Relaxed structures: ZrTi3N4Cl4

Sheets with different numbers of (001) layers were taken from layered ZrTi3N4Cl4, stacked as in the bulk. Indices refer to the conventional cell of the ordered crystal (Cmm2). Each sheet stands free in vacuum, and its atoms and in-plane lattice relaxed.

A sheet of ZrTi3N4Cl4 (Cmm2), 1 layer, relaxed in PBE+D3(BJ) (VASP):
12
Lattice="5.1778 0.0031 0 -0.916 5.0961 0 0 0 18.3208" pbc="T T F"
Cl 0.999 1.196 6.483
Cl 3.262 3.904 6.483
Zr 2.131 2.55 8.277
Ti 0 0 8.497
N 3.676 1.258 8.88
N 0.586 3.841 8.88
N 1.04 1.244 9.61
N 3.222 3.855 9.61
Ti 2.589 0.002 10.011
Ti -0.458 2.548 10.011
Cl 3.629 1.297 11.833
Cl 0.633 3.802 11.833

A sheet of ZrTi3N4Cl4 (Cmm2), 2 layers, relaxed in PBE+D3(BJ) (VASP):
24
Lattice="5.1797 0.0019 0 -0.9176 5.0978 0 0 0 26.1642" pbc="T T F"
Cl 0.999 1.195 6.481
Cl 3.263 3.904 6.481
Zr 2.131 2.55 8.274
Ti 0 0 8.495
N 3.677 1.258 8.874
N 0.585 3.842 8.874
N 1.04 1.244 9.608
N 3.222 3.856 9.608
Ti 2.59 0.001 10.003
Ti -0.459 2.549 10.003
Cl 3.618 1.307 11.817
Cl 0.644 3.793 11.817
Cl 0.998 1.194 14.342
Cl 3.264 3.906 14.342
Zr 2.131 2.55 16.128
Ti 0 0 16.347
N 3.677 1.258 16.726
N 0.585 3.842 16.726
N 1.04 1.244 17.46
N 3.222 3.855 17.46
Ti 2.59 0.001 17.856
Ti -0.459 2.549 17.856
Cl 3.631 1.297 19.678
Cl 0.632 3.803 19.678
